Relaxed structures: In6AlSb7

A uniaxial stress strained In6AlSb7 along [1-100]. Positive strain is tensile. Indices refer to the conventional cell of the ordered crystal (R3m). On the cubic axes of the simpler crystal in which Al and In aren't told apart, [1-100] is of the type <211>. The atoms and the rest of the lattice relaxed, so that the only stress is the imposed one.

In6AlSb7 (R3m), relaxed in PBEsol (VASP):
{"group": "R3m", "cell": {"a": 4.579, "c": 78.34}, "sites": [["Al", "3a", 0, 0, 0.9999], ["In", "3a", 0, 0, 0.1425], ["In", "3a", 0, 0, 0.2872], ["In", "3a", 0, 0, 0.4277], ["In", "3a", 0, 0, 0.5723], ["In", "3a", 0, 0, 0.7129], ["In", "3a", 0, 0, 0.8574], ["Sb", "3a", 0, 0, 0.034], ["Sb", "3a", 0, 0, 0.1786], ["Sb", "3a", 0, 0, 0.3234], ["Sb", "3a", 0, 0, 0.4637], ["Sb", "3a", 0, 0, 0.6083], ["Sb", "3a", 0, 0, 0.7488], ["Sb", "3a", 0, 0, 0.8934]]}

In6AlSb7 (R3m), relaxed in BEEF-vdW (VASP):
{"group": "R3m", "cell": {"a": 4.688, "c": 80.273}, "sites": [["Al", "3a", 0, 0, 0], ["In", "3a", 0, 0, 0.1425], ["In", "3a", 0, 0, 0.2874], ["In", "3a", 0, 0, 0.4275], ["In", "3a", 0, 0, 0.5724], ["In", "3a", 0, 0, 0.7127], ["In", "3a", 0, 0, 0.8575], ["Sb", "3a", 0, 0, 0.0337], ["Sb", "3a", 0, 0, 0.1785], ["Sb", "3a", 0, 0, 0.3236], ["Sb", "3a", 0, 0, 0.4636], ["Sb", "3a", 0, 0, 0.6084], ["Sb", "3a", 0, 0, 0.7486], ["Sb", "3a", 0, 0, 0.8935]]}

In6AlSb7 (R3m), -1.5% uniaxial strain along [1-100], relaxed in r2SCAN (VASP):
{"group": "Cm", "cell": {"a": 7.848, "b": 4.625, "c": 26.485, "beta": 96.07}, "sites": [["Al", "2a", 0.0004, 0, 0], ["In", "2a", 0.073, 0.5, 0.7168], ["In", "2a", 0.1434, 0, 0.4275], ["In", "2a", 0.2136, 0.5, 0.1381], ["In", "2a", 0.2882, 0, 0.8613], ["In", "2a", 0.3583, 0.5, 0.5721], ["In", "2a", 0.4287, 0, 0.2828], ["Sb", "2a", 0.0355, 0.5, 0.6092], ["Sb", "2a", 0.1059, 0, 0.3199], ["Sb", "2a", 0.1759, 0.5, 0.03], ["Sb", "2a", 0.2502, 0, 0.7538], ["Sb", "2a", 0.3206, 0.5, 0.4645], ["Sb", "2a", 0.3909, 0, 0.1753], ["Sb", "2a", 0.4654, 0.5, 0.8985]]}

In6AlSb7 (R3m), -1.5% uniaxial strain along [1-100], relaxed in PBEsol (VASP):
{"group": "Cm", "cell": {"a": 7.813, "b": 4.606, "c": 26.333, "beta": 96.07}, "sites": [["Al", "2a", 0.0005, 0, 0.0002], ["In", "2a", 0.0731, 0.5, 0.7168], ["In", "2a", 0.1433, 0, 0.4275], ["In", "2a", 0.214, 0.5, 0.1382], ["In", "2a", 0.2879, 0, 0.8612], ["In", "2a", 0.3584, 0.5, 0.5722], ["In", "2a", 0.4288, 0, 0.2829], ["Sb", "2a", 0.0355, 0.5, 0.6092], ["Sb", "2a", 0.1059, 0, 0.3199], ["Sb", "2a", 0.1758, 0.5, 0.0301], ["Sb", "2a", 0.2502, 0, 0.7537], ["Sb", "2a", 0.3204, 0.5, 0.4645], ["Sb", "2a", 0.3911, 0, 0.1753], ["Sb", "2a", 0.465, 0.5, 0.8983]]}

In6AlSb7 (R3m), -1.5% uniaxial strain along [1-100], relaxed in BEEF-vdW (VASP):
{"group": "Cm", "cell": {"a": 7.998, "b": 4.713, "c": 26.985, "beta": 96.06}, "sites": [["Al", "2a", 0.0005, 0, 0], ["In", "2a", 0.0734, 0.5, 0.7172], ["In", "2a", 0.1434, 0, 0.4274], ["In", "2a", 0.2133, 0.5, 0.1376], ["In", "2a", 0.2884, 0, 0.8619], ["In", "2a", 0.3584, 0.5, 0.5723], ["In", "2a", 0.4282, 0, 0.2824], ["Sb", "2a", 0.0356, 0.5, 0.6095], ["Sb", "2a", 0.1054, 0, 0.3197], ["Sb", "2a", 0.1759, 0.5, 0.0294], ["Sb", "2a", 0.2506, 0, 0.7543], ["Sb", "2a", 0.3206, 0.5, 0.4646], ["Sb", "2a", 0.3906, 0, 0.1748], ["Sb", "2a", 0.4657, 0.5, 0.899]]}

In6AlSb7 (R3m), -0.75% uniaxial strain along [1-100], relaxed in r2SCAN (VASP):
{"group": "Cm", "cell": {"a": 7.908, "b": 4.612, "c": 26.443, "beta": 95.92}, "sites": [["Al", "2a", 0.0002, 0, 0.0001], ["In", "2a", 0.0726, 0.5, 0.7169], ["In", "2a", 0.143, 0, 0.4276], ["In", "2a", 0.2132, 0.5, 0.1382], ["In", "2a", 0.2876, 0, 0.8614], ["In", "2a", 0.3579, 0.5, 0.5722], ["In", "2a", 0.4283, 0, 0.2829], ["Sb", "2a", 0.0359, 0.5, 0.6091], ["Sb", "2a", 0.1063, 0, 0.3198], ["Sb", "2a", 0.1763, 0.5, 0.03], ["Sb", "2a", 0.2507, 0, 0.7537], ["Sb", "2a", 0.3211, 0.5, 0.4645], ["Sb", "2a", 0.3913, 0, 0.1752], ["Sb", "2a", 0.4657, 0.5, 0.8984]]}

In6AlSb7 (R3m), -0.75% uniaxial strain along [1-100], relaxed in PBEsol (VASP):
{"group": "Cm", "cell": {"a": 7.872, "b": 4.592, "c": 26.289, "beta": 95.92}, "sites": [["Al", "2a", 0.4997, 0.5, 0.9997], ["In", "2a", 0.0717, 0.5, 0.717], ["In", "2a", 0.142, 0, 0.4277], ["In", "2a", 0.2126, 0.5, 0.1387], ["In", "2a", 0.2864, 0, 0.8617], ["In", "2a", 0.3571, 0.5, 0.5724], ["In", "2a", 0.4274, 0, 0.2831], ["Sb", "2a", 0.0346, 0, 0.1018], ["Sb", "2a", 0.1084, 0.5, 0.8248], ["Sb", "2a", 0.1791, 0, 0.5356], ["Sb", "2a", 0.2494, 0.5, 0.2464], ["Sb", "2a", 0.3238, 0, 0.97], ["Sb", "2a", 0.3938, 0.5, 0.6802], ["Sb", "2a", 0.4641, 0, 0.3909]]}

In6AlSb7 (R3m), -0.75% uniaxial strain along [1-100], relaxed in BEEF-vdW (VASP):
{"group": "Cm", "cell": {"a": 8.059, "b": 4.701, "c": 26.941, "beta": 95.91}, "sites": [["Al", "2a", 0.4996, 0.5, 0], ["In", "2a", 0.0722, 0.5, 0.7174], ["In", "2a", 0.1422, 0, 0.4276], ["In", "2a", 0.2119, 0.5, 0.138], ["In", "2a", 0.2872, 0, 0.8623], ["In", "2a", 0.3569, 0.5, 0.5725], ["In", "2a", 0.427, 0, 0.2827], ["Sb", "2a", 0.0338, 0, 0.1011], ["Sb", "2a", 0.1091, 0.5, 0.8253], ["Sb", "2a", 0.1789, 0, 0.5355], ["Sb", "2a", 0.249, 0.5, 0.2458], ["Sb", "2a", 0.3237, 0, 0.9706], ["Sb", "2a", 0.3942, 0.5, 0.6804], ["Sb", "2a", 0.4641, 0, 0.3906]]}

In6AlSb7 (R3m), +0.75% uniaxial strain along [1-100], relaxed in r2SCAN (VASP):
{"group": "Cm", "cell": {"a": 8.027, "b": 4.589, "c": 26.357, "beta": 95.66}, "sites": [["Al", "2a", 0, 0, 0.9998], ["In", "2a", 0.0727, 0.5, 0.7168], ["In", "2a", 0.143, 0, 0.4276], ["In", "2a", 0.2134, 0.5, 0.1385], ["In", "2a", 0.2876, 0, 0.8616], ["In", "2a", 0.3578, 0.5, 0.5722], ["In", "2a", 0.4281, 0, 0.283], ["Sb", "2a", 0.0337, 0, 0.1018], ["Sb", "2a", 0.1079, 0.5, 0.8249], ["Sb", "2a", 0.1781, 0, 0.5357], ["Sb", "2a", 0.2484, 0.5, 0.2465], ["Sb", "2a", 0.323, 0, 0.9702], ["Sb", "2a", 0.3931, 0.5, 0.6803], ["Sb", "2a", 0.4633, 0, 0.3911]]}

In6AlSb7 (R3m), +0.75% uniaxial strain along [1-100], relaxed in PBEsol (VASP):
{"group": "Cm", "cell": {"a": 7.991, "b": 4.567, "c": 26.204, "beta": 95.66}, "sites": [["Al", "2a", 0, 0, 0.9996], ["In", "2a", 0.0727, 0.5, 0.7168], ["In", "2a", 0.1431, 0, 0.4275], ["In", "2a", 0.2133, 0.5, 0.1385], ["In", "2a", 0.2878, 0, 0.8615], ["In", "2a", 0.3578, 0.5, 0.5722], ["In", "2a", 0.4281, 0, 0.2829], ["Sb", "2a", 0.0335, 0, 0.102], ["Sb", "2a", 0.108, 0.5, 0.825], ["Sb", "2a", 0.178, 0, 0.5357], ["Sb", "2a", 0.2484, 0.5, 0.2466], ["Sb", "2a", 0.3229, 0, 0.9702], ["Sb", "2a", 0.393, 0.5, 0.6804], ["Sb", "2a", 0.4633, 0, 0.3911]]}

In6AlSb7 (R3m), +0.75% uniaxial strain along [1-100], relaxed in BEEF-vdW (VASP):
{"group": "Cm", "cell": {"a": 8.18, "b": 4.675, "c": 26.855, "beta": 95.64}, "sites": [["Al", "2a", 0.0002, 0, 0.9999], ["In", "2a", 0.0728, 0.5, 0.7172], ["In", "2a", 0.1431, 0, 0.4275], ["In", "2a", 0.2129, 0.5, 0.1379], ["In", "2a", 0.288, 0, 0.8621], ["In", "2a", 0.3577, 0.5, 0.5723], ["In", "2a", 0.4278, 0, 0.2826], ["Sb", "2a", 0.0332, 0, 0.1013], ["Sb", "2a", 0.1083, 0.5, 0.8254], ["Sb", "2a", 0.178, 0, 0.5357], ["Sb", "2a", 0.2482, 0.5, 0.246], ["Sb", "2a", 0.3234, 0, 0.9707], ["Sb", "2a", 0.3931, 0.5, 0.6806], ["Sb", "2a", 0.4633, 0, 0.3908]]}

In6AlSb7 (R3m), +1.5% uniaxial strain along [1-100], relaxed in r2SCAN (VASP):
{"group": "Cm", "cell": {"a": 8.087, "b": 4.578, "c": 26.312, "beta": 95.53}, "sites": [["Al", "2a", 0.0001, 0, 0.9998], ["In", "2a", 0.0732, 0.5, 0.7167], ["In", "2a", 0.1433, 0, 0.4275], ["In", "2a", 0.2139, 0.5, 0.1384], ["In", "2a", 0.288, 0, 0.8615], ["In", "2a", 0.3582, 0.5, 0.5721], ["In", "2a", 0.4284, 0, 0.2829], ["Sb", "2a", 0.0334, 0, 0.1019], ["Sb", "2a", 0.1075, 0.5, 0.825], ["Sb", "2a", 0.1778, 0, 0.5358], ["Sb", "2a", 0.248, 0.5, 0.2466], ["Sb", "2a", 0.3227, 0, 0.9703], ["Sb", "2a", 0.3928, 0.5, 0.6804], ["Sb", "2a", 0.4629, 0, 0.3912]]}

In6AlSb7 (R3m), +1.5% uniaxial strain along [1-100], relaxed in PBEsol (VASP):
{"group": "Cm", "cell": {"a": 8.051, "b": 4.556, "c": 26.157, "beta": 95.5}, "sites": [["Al", "2a", 0.0001, 0, 0.9995], ["In", "2a", 0.0731, 0.5, 0.7167], ["In", "2a", 0.1436, 0, 0.4274], ["In", "2a", 0.2135, 0.5, 0.1384], ["In", "2a", 0.2883, 0, 0.8614], ["In", "2a", 0.3582, 0.5, 0.5721], ["In", "2a", 0.4283, 0, 0.2828], ["Sb", "2a", 0.0331, 0, 0.1021], ["Sb", "2a", 0.1079, 0.5, 0.825], ["Sb", "2a", 0.1778, 0, 0.5358], ["Sb", "2a", 0.2479, 0.5, 0.2467], ["Sb", "2a", 0.3226, 0, 0.9702], ["Sb", "2a", 0.3926, 0.5, 0.6805], ["Sb", "2a", 0.4631, 0, 0.3912]]}

In6AlSb7 (R3m), +1.5% uniaxial strain along [1-100], relaxed in BEEF-vdW (VASP):
{"group": "Cm", "cell": {"a": 8.241, "b": 4.664, "c": 26.815, "beta": 95.53}, "sites": [["Al", "2a", 0.4997, 0.5, 0.9998], ["In", "2a", 0.0735, 0.5, 0.7172], ["In", "2a", 0.1433, 0, 0.4274], ["In", "2a", 0.2133, 0.5, 0.1378], ["In", "2a", 0.2884, 0, 0.862], ["In", "2a", 0.3584, 0.5, 0.5723], ["In", "2a", 0.4284, 0, 0.2825], ["Sb", "2a", 0.0329, 0, 0.1013], ["Sb", "2a", 0.1079, 0.5, 0.8255], ["Sb", "2a", 0.1779, 0, 0.5358], ["Sb", "2a", 0.248, 0.5, 0.2461], ["Sb", "2a", 0.3226, 0, 0.9709], ["Sb", "2a", 0.393, 0.5, 0.6807], ["Sb", "2a", 0.4628, 0, 0.3909]]}

In6AlSb7 (R3m), +1.5% uniaxial strain along [1-100], other dimensions held, relaxed in r2SCAN (VASP):
{"group": "Cm", "cell": {"a": 8.087, "b": 4.6, "c": 26.404, "beta": 95.86}, "sites": [["Al", "2a", 0.0001, 0, 0.9999], ["In", "2a", 0.0729, 0.5, 0.7167], ["In", "2a", 0.1435, 0, 0.4275], ["In", "2a", 0.2137, 0.5, 0.1384], ["In", "2a", 0.2879, 0, 0.8615], ["In", "2a", 0.3581, 0.5, 0.5721], ["In", "2a", 0.4284, 0, 0.2829], ["Sb", "2a", 0.0334, 0, 0.102], ["Sb", "2a", 0.1076, 0.5, 0.825], ["Sb", "2a", 0.1778, 0, 0.5358], ["Sb", "2a", 0.2481, 0.5, 0.2466], ["Sb", "2a", 0.3226, 0, 0.9702], ["Sb", "2a", 0.3926, 0.5, 0.6804], ["Sb", "2a", 0.4632, 0, 0.3911]]}

In6AlSb7 (R3m), +1.5% uniaxial strain along [1-100], other dimensions held, relaxed in PBEsol (VASP):
{"group": "Cm", "cell": {"a": 8.051, "b": 4.58, "c": 26.253, "beta": 95.87}, "sites": [["Al", "2a", 0.0001, 0, 0.9996], ["In", "2a", 0.0729, 0.5, 0.7167], ["In", "2a", 0.1436, 0, 0.4275], ["In", "2a", 0.2137, 0.5, 0.1384], ["In", "2a", 0.2881, 0, 0.8614], ["In", "2a", 0.3581, 0.5, 0.5721], ["In", "2a", 0.4284, 0, 0.2828], ["Sb", "2a", 0.0333, 0, 0.1021], ["Sb", "2a", 0.1076, 0.5, 0.825], ["Sb", "2a", 0.1777, 0, 0.5358], ["Sb", "2a", 0.2481, 0.5, 0.2467], ["Sb", "2a", 0.3226, 0, 0.9702], ["Sb", "2a", 0.3925, 0.5, 0.6805], ["Sb", "2a", 0.4632, 0, 0.3912]]}

In6AlSb7 (R3m), +1.5% uniaxial strain along [1-100], other dimensions held, relaxed in BEEF-vdW (VASP):
{"group": "Cm", "cell": {"a": 8.241, "b": 4.688, "c": 26.898, "beta": 95.86}, "sites": [["Al", "2a", 0.4996, 0.5, 0.9999], ["In", "2a", 0.0733, 0.5, 0.7171], ["In", "2a", 0.1434, 0, 0.4274], ["In", "2a", 0.2134, 0.5, 0.1378], ["In", "2a", 0.288, 0, 0.862], ["In", "2a", 0.3583, 0.5, 0.5722], ["In", "2a", 0.4286, 0, 0.2825], ["Sb", "2a", 0.0331, 0, 0.1014], ["Sb", "2a", 0.1077, 0.5, 0.8255], ["Sb", "2a", 0.1779, 0, 0.5358], ["Sb", "2a", 0.2482, 0.5, 0.2461], ["Sb", "2a", 0.3225, 0, 0.9708], ["Sb", "2a", 0.3929, 0.5, 0.6806], ["Sb", "2a", 0.463, 0, 0.3909]]}
